Crystal record: CaCoNiGa2 (P42/mmc)

CaCoNiGa2 was derived from CaCoNiSi2 (I-4m2) by rearranging the Co and Ni atoms into a pattern of space group P42/mmc, then replacing Si by Ga.

How was it computed?
r2SCAN: meta-GGA DFT (VASP), gave the structure
PBEsol: plane-wave DFT (VASP), relaxed for itself
MACE-MPA-0: machine-learned potential, relaxed for itself

Computing times, on virtual CPUs of a shared AMD EPYC server
Method | k-points | One run
r2SCAN (VASP) | 9×9×3 | not given
PBEsol (VASP) | 9×9×3 | not given
v2-sregTM (VASP) | 9×9×3 | not given
r2SCAN (our DFT code) | 9×9×3 | 35 s on 1 CPU
HSE06 (our DFT code) | 9×9×3 | 62 s on 8 CPUs
HSE12 (our DFT code) | 9×9×3 | 91 s on 8 CPUs
MACE-MPA-0 | n/a | under 1 s on 1 CPU
One run is the wall time to compute the 10-atom cell from scratch, at fixed geometry with those k-points, plus any analysis of its bands, orbitals and charges, which differs between methods.

The properties listed below are for a state with no moment on Co or Ni. Optical values are for the mean permittivity over polarisations, from direct transitions, broadened by 0.1 eV or more, and lack excitons, local fields and phonons. They have a k-mesh of their own (12×12×4), which can leave them a few per cent off. Free electrons have Gaussian fillings of 0.2 eV here, and an assumed damping of 0.1 eV. In tests on known metals, the reflectance of orange or red light was typically 5 points off, but up to 30 in coloured ones such as copper and gold. In tests on known crystals, the index and extinction at 193 nm were typically 0.1 off, and at times 0.6.

Where are the atoms?
The crystal is tetragonal (P42/mmc). Its primitive cell in extended XYZ format, in Å:
10
Lattice="3.9898 0 0 0 3.9898 0 0 0 10.3102" pbc="T T T"
Ga 1.995 1.995 8.959
Ga 0 0 3.804
Ga 0 0 6.506
Ga 1.995 1.995 1.351
Ca 0 0 0
Ca 1.995 1.995 5.155
Co 0 1.995 7.733
Co 0 1.995 2.578
Ni 1.995 0 2.578
Ni 1.995 0 7.733

What does the calculation predict?
Formation energy (eV/atom): r2SCAN gives −0.335, PBEsol gives −0.366, MACE-MPA-0 gives −0.361
Volume per atom (Å³): r2SCAN gives 16.41, PBEsol gives 16.07, MACE-MPA-0 gives 17.13
Reflectance at 589 nm (%): r2SCAN gives 54.5, PBEsol gives 56.6
Refractive index at 589 nm: r2SCAN gives 2.54, PBEsol gives 2.45
Extinction coefficient at 193 nm: r2SCAN gives 1.65, PBEsol gives 1.72
Bulk modulus (GPa): MACE-MPA-0 gives 69

It has no band gap in r2SCAN. It has none in HSE06 or HSE12 either.

What is known of its stability?
At 0 K, PBEsol in our DFT code finds no imaginary vibration at the zone centre.